Relaxed structures: Mn2SnMoO7

One point defect at a time was put into Mn2SnMoO7: O vacancy (site 1 of 5); O vacancy (site 2 of 5). The perfect cell has 33 atoms. Its lattice was held, and the atoms relaxed.

A neutral O vacancy (site 1 of 5) in Mn2SnMoO7 (Cm), 33-atom cell, spin-polarized, relaxed in LDA (VASP):
32
Lattice="-5.4584 0 -5.0712 -4.5701 -4.2756 5.1952 -4.5701 4.2756 5.1952" pbc="T T T"
O -2.784 0 -1.207
Mo -4.746 0 -0.52
O -6.491 0 0.046
Sn -8.401 0 0.525
Sn -1.326 0 0.487
O -10.426 0 1.234
O -4.018 0 1.216
O -8.473 -1.617 1.671
O -8.473 1.617 1.671
O -5.208 -2.651 1.778
O -1.862 -1.554 1.81
O -1.862 1.554 1.81
O -5.208 2.651 1.778
Mn -10.342 -1.648 2.44
Mn -3.727 -1.603 2.402
Mn -10.342 1.648 2.44
Mn -3.727 1.603 2.402
Mn -7.064 -2.723 2.495
Mn -7.064 2.723 2.495
O -11.195 0 3.661
O -9.488 -2.761 3.753
O -6.503 -1.47 3.847
O -6.503 1.47 3.847
O -9.488 2.761 3.753
O -3.493 -2.761 3.916
O -4.064 0 3.895
O -3.493 2.761 3.916
Mo -12.757 0 4.574
Mo -6.1 0 4.727
Sn -9.515 0 5.688
O -7.422 0 5.923
O -12.047 0 6.3
